Relaxed structures: Sb2S2Se

Hydrostatic pressure was applied to Sb2S2Se. The atoms and the lattice relaxed at each pressure.

Sb2S2Se (R-3m), relaxed in HSE06+D3 (VASP):
{"group": "R-3m", "cell": {"a": 3.915, "c": 28.661}, "sites": [["S", "6c", 0, 0, 0.2182], ["Sb", "6c", 0, 0, 0.4001], ["Se", "3a", 0, 0, 0]]}

Sb2S2Se (R-3m), relaxed in LDA (Quantum ESPRESSO):
{"group": "R-3m", "cell": {"a": 3.9, "c": 26.934}, "sites": [["S", "6c", 0, 0, 0.2104], ["Sb", "6c", 0, 0, 0.4036], ["Se", "3a", 0, 0, 0]]}

Sb2S2Se (R-3m), at 1 GPa, relaxed in HSE06+D3 (VASP):
{"group": "R-3m", "cell": {"a": 3.896, "c": 27.963}, "sites": [["S", "6c", 0, 0, 0.2154], ["Sb", "6c", 0, 0, 0.4015], ["Se", "3a", 0, 0, 0]]}

Sb2S2Se (R-3m), at 1 GPa, relaxed in rev-vdW-DF2 (VASP):
{"group": "R-3m", "cell": {"a": 3.942, "c": 27.414}, "sites": [["S", "6c", 0, 0, 0.2111], ["Sb", "6c", 0, 0, 0.4034], ["Se", "3a", 0, 0, 0]]}

Sb2S2Se (R-3m), at 1 GPa, relaxed in r2SCAN+D3(BJ) (VASP):
{"group": "R-3m", "cell": {"a": 3.911, "c": 27.694}, "sites": [["S", "6c", 0, 0, 0.2136], ["Sb", "6c", 0, 0, 0.4023], ["Se", "3a", 0, 0, 0]]}

Sb2S2Se (R-3m), at 1 GPa, relaxed in LDA (Quantum ESPRESSO):
{"group": "R-3m", "cell": {"a": 3.883, "c": 26.59}, "sites": [["S", "6c", 0, 0, 0.2089], ["Sb", "6c", 0, 0, 0.4043], ["Se", "3a", 0, 0, 0]]}

Sb2S2Se (R-3m), at 2 GPa, relaxed in HSE06+D3 (VASP):
{"group": "R-3m", "cell": {"a": 3.879, "c": 27.534}, "sites": [["S", "6c", 0, 0, 0.2137], ["Sb", "6c", 0, 0, 0.4023], ["Se", "3a", 0, 0, 0]]}

Sb2S2Se (R-3m), at 2 GPa, relaxed in rev-vdW-DF2 (VASP):
{"group": "R-3m", "cell": {"a": 3.924, "c": 27.084}, "sites": [["S", "6c", 0, 0, 0.2098], ["Sb", "6c", 0, 0, 0.404], ["Se", "3a", 0, 0, 0]]}

Sb2S2Se (R-3m), at 2 GPa, relaxed in r2SCAN+D3(BJ) (VASP):
{"group": "R-3m", "cell": {"a": 3.895, "c": 27.352}, "sites": [["S", "6c", 0, 0, 0.2123], ["Sb", "6c", 0, 0, 0.4029], ["Se", "3a", 0, 0, 0]]}

Sb2S2Se (R-3m), at 2 GPa, relaxed in LDA (Quantum ESPRESSO):
{"group": "R-3m", "cell": {"a": 3.867, "c": 26.349}, "sites": [["S", "6c", 0, 0, 0.2079], ["Sb", "6c", 0, 0, 0.4047], ["Se", "3a", 0, 0, 0]]}

Sb2S2Se (R-3m), at 3 GPa, relaxed in HSE06+D3 (VASP):
{"group": "R-3m", "cell": {"a": 3.862, "c": 27.208}, "sites": [["S", "6c", 0, 0, 0.2124], ["Sb", "6c", 0, 0, 0.4029], ["Se", "3a", 0, 0, 0]]}

Sb2S2Se (R-3m), at 3 GPa, relaxed in rev-vdW-DF2 (VASP):
{"group": "R-3m", "cell": {"a": 3.907, "c": 26.829}, "sites": [["S", "6c", 0, 0, 0.2088], ["Sb", "6c", 0, 0, 0.4044], ["Se", "3a", 0, 0, 0]]}

Sb2S2Se (R-3m), at 3 GPa, relaxed in LDA (Quantum ESPRESSO):
{"group": "R-3m", "cell": {"a": 3.851, "c": 26.156}, "sites": [["S", "6c", 0, 0, 0.2071], ["Sb", "6c", 0, 0, 0.4051], ["Se", "3a", 0, 0, 0]]}
